Crystal record: Ti3VS5Se3 (P3m1)

Ti3VS5Se3 was derived from Mo3VS5Se3 (P3m1; itself made from MoS2 by substitution) by replacing Mo by Ti.

Method
We optimised the atoms and lattice with plane-wave PBE+D3(BJ) in GPAW, keeping the symmetry.

Computing times, on virtual CPUs of a shared server
Method | k-points | One run
PBE+D3(BJ) (GPAW) | 12×12×2 | 7.6 min on 8 CPUs
One run is the wall time to compute the 12-atom cell from scratch, at fixed geometry with those k-points, plus any analysis of its bands, orbitals and charges, which differs between methods.

The density of states is a broadened average over interpolated bands, and can be 20% or more from the value at the Fermi level itself. The formation energy's elemental references include the S8 molecule. The spins were started parallel, and another order may lie lower.

Structure
data_Ti3VS5Se3
_symmetry_space_group_name_H-M 'P3m1'
_symmetry_Int_Tables_number 156
_cell_length_a 3.322
_cell_length_b 3.322
_cell_length_c 23.768
_cell_angle_alpha 90
_cell_angle_beta 90
_cell_angle_gamma 120
loop_
_atom_site_label
_atom_site_fract_x
_atom_site_fract_y
_atom_site_fract_z
S1 0.3333 0.6667 0.3149
S2 0.3333 0.6667 0.4408
S3 0 0 0.0613
S4 0.3333 0.6667 0.9414
S5 0 0 0.5578
V1 0.3333 0.6667 0.6158
Se1 0 0 0.1934
Se2 0.3333 0.6667 0.8093
Se3 0 0 0.6846
Ti1 0.3333 0.6667 0.1219
Ti2 0 0 0.3778
Ti3 0 0 0.881

Properties
Method | Formation energy (eV/atom) | Spin moment per atom (μB) | Volume per atom (Å³) | Density of states within 0.4 eV of E_F (states/eV per atom)
PBE+D3(BJ) | −1.093 | 0.07 | 18.93 | 0.42

It has no band gap in PBE+D3(BJ), and the states at the Fermi level are mainly Ti d and V d.